Crystal record: Ca2V2Ta2O9 (P-3c1)

The starting structure is that of Mg2Mn2Ta2O9 (P-3c1), with Mn replaced by V, and Mg replaced by Ca.

VASP relaxed the atoms and the lattice in PBE+U, with PBE PAW potentials (O, Ca_pv, V_pv, Ta_pv), a 520 eV cutoff, Gaussian smearing of 0.05 eV, U = 3.25 eV on V d and 5×5×2 k-points along the computed cell's own vectors. r2SCAN was run once at that geometry, with no U, from the same starting spins. The spins are collinear and spin–orbit coupling is left out, so no moment has an orbital part. An atom's moment is the part within a sphere round it, so the atoms' moments needn't add up to the cell's. In a test, such moments on V to Ni lay typically 0.2 to 0.4 μB from measured ordered moments. In a test, a search of spin orders like the one below ended with antiparallel spins for three in four known antiferromagnets, and with parallel ones for seven in eight ferromagnets.

Computing times, on virtual CPUs of a shared Intel Xeon server
Method | k-points | Work | Runs | Total CPU time
PBE+U (VASP) | 5×5×2 | 1 cell of 30 atoms, relaxed | 6 | 3.5 h
r2SCAN (VASP) | 5×5×2 | 1 cell of 30 atoms, fixed geometry | 1 | 62 min
A total includes any relaxation, mostly from another method's geometry, and further runs for band edges, spin states, other properties or references, whose cells and meshes can differ.

The PBE+U formation energy is against the pure elements, each relaxed by the same method but with no U on V. It includes the fitted corrections of Wang et al. (2021) that the Materials Project uses: −0.687 eV for each O and −1.700 eV for each V. In a test on known compounds, such values lay typically 0.05 eV per atom from measured enthalpies, and over 0.18 in one case of ten. It doesn't show whether the crystal is stable against other compounds.

The crystal is trigonal (P-3c1). Its 30-atom cell in JSON:
{"lattice_angstrom": [[5.5325, 0.0, 0.0], [-2.7663, 4.7913, 0.0], [0.0, 0.0, 14.316]], "species": ["O", "O", "O", "O", "O", "O", "O", "O", "O", "O", "O", "O", "O", "O", "O", "O", "O", "O", "Ca", "Ca", "Ca", "Ca", "V", "V", "V", "V", "Ta", "Ta", "Ta", "Ta"], "fractional": [[0.2622, 0.0, 0.75], [0.7378, 0.0, 0.25], [0.0, 0.2622, 0.75], [0.0, 0.7378, 0.25], [0.7378, 0.7378, 0.75], [0.2622, 0.2622, 0.25], [0.3275, 0.3051, 0.5835], [0.6725, 0.6949, 0.4165], [0.6949, 0.0224, 0.5835], [0.3051, 0.3275, 0.9165], [0.3051, 0.9776, 0.4165], [0.6949, 0.6725, 0.0835], [0.9776, 0.6725, 0.5835], [0.0224, 0.6949, 0.9165], [0.0224, 0.3275, 0.4165], [0.9776, 0.3051, 0.0835], [0.6725, 0.9776, 0.9165], [0.3275, 0.0224, 0.0835], [0.3333, 0.6667, 0.804], [0.6667, 0.3333, 0.196], [0.6667, 0.3333, 0.696], [0.3333, 0.6667, 0.304], [0.3333, 0.6667, 0.512], [0.6667, 0.3333, 0.488], [0.6667, 0.3333, 0.988], [0.3333, 0.6667, 0.012], [0.0, 0.0, 0.6418], [0.0, 0.0, 0.3582], [0.0, 0.0, 0.8582], [0.0, 0.0, 0.1418]]}

Spin moments in μB, in the same order of atoms:
PBE+U: 0.00 0.00 0.00 0.00 0.00 0.00 0.00 0.00 0.00 0.00 0.00 0.00 0.00 0.00 0.00 0.00 0.00 0.00 −0.01 0.01 −0.01 0.01 2.67 −2.67 2.67 −2.67 0.00 0.00 0.00 0.00
r2SCAN: 0.00 0.00 0.00 0.00 0.00 0.00 0.00 0.00 0.00 0.00 0.00 0.00 0.00 0.00 0.00 0.00 0.00 0.00 −0.01 0.01 −0.01 0.01 2.58 −2.58 2.58 −2.58 0.00 0.00 0.00 0.00

Net spin moment of the 30-atom cell: PBE+U gives 0.00 μB, r2SCAN gives 0.00 μB
Formation energy: PBE+U gives −3.074 eV/atom
Volume: PBE+U gives 12.65 Å³ per atom

In PBE+U the state given has antiparallel spins that cancel, and a gap at the computed k-points. Its spins started with sizes of 3 μB on V. The crystal was first relaxed from a start with parallel spins, and two other patterns of signs were then tried at that geometry. The lower lay 75 meV per atom of V below the first state, so it was relaxed in its turn and is the one given. The first had parallel spins, with a net moment of 12.00 μB for this cell. An order that wasn't tried may lie lower. The relaxation kept the symmetry of the atoms and their starting spins. Any distortions of under 0.02 Å were then averaged out.